Relaxed structures: Al3As2Sb

Biaxial strain was applied to Al3As2Sb in the (001) plane. Positive strain is tensile. The atoms and the rest of the lattice relaxed, so that the only stress is the imposed one.

Al3As2Sb (Imm2), -2% biaxial strain in the (001) plane, relaxed in PBEsol (VASP):
{"group": "Imm2", "cell": {"a": 4.051, "b": 12.143, "c": 5.951}, "sites": [["Al", "2b", 0, 0.5, 0.0256], ["Al", "4d", 0, 0.176, 0.9874], ["As", "4d", 0, 0.3311, 0.2509], ["Sb", "2a", 0, 0, 0.2478]]}

Al3As2Sb (Imm2), -1% biaxial strain in the (001) plane, relaxed in PBEsol (VASP):
{"group": "Imm2", "cell": {"a": 4.092, "b": 12.267, "c": 5.893}, "sites": [["Al", "2b", 0, 0.5, 0.0256], ["Al", "4d", 0, 0.176, 0.9874], ["As", "4d", 0, 0.3312, 0.251], ["Sb", "2a", 0, 0, 0.2478]]}

Al3As2Sb (Imm2), +1% biaxial strain in the (001) plane, relaxed in PBEsol (VASP):
{"group": "Imm2", "cell": {"a": 4.175, "b": 12.515, "c": 5.774}, "sites": [["Al", "2b", 0, 0.5, 0.9744], ["Al", "4d", 0, 0.176, 0.0126], ["As", "4d", 0, 0.3315, 0.7489], ["Sb", "2a", 0, 0, 0.7525]]}

Al3As2Sb (Imm2), +2% biaxial strain in the (001) plane, relaxed in PBEsol (VASP):
{"group": "Imm2", "cell": {"a": 4.216, "b": 12.639, "c": 5.713}, "sites": [["Al", "2b", 0, 0.5, 0.9744], ["Al", "4d", 0, 0.1761, 0.0126], ["As", "4d", 0, 0.3316, 0.7489], ["Sb", "2a", 0, 0, 0.7526]]}

Al3As2Sb (Imm2), +2% biaxial strain in the (001) plane, other dimensions held, relaxed in PBEsol (VASP):
{"group": "Imm2", "cell": {"a": 4.216, "b": 12.639, "c": 5.835}, "sites": [["Al", "2b", 0, 0.5, 0.9749], ["Al", "4d", 0, 0.1759, 0.0123], ["As", "4d", 0, 0.3315, 0.7492], ["Sb", "2a", 0, 0, 0.752]]}
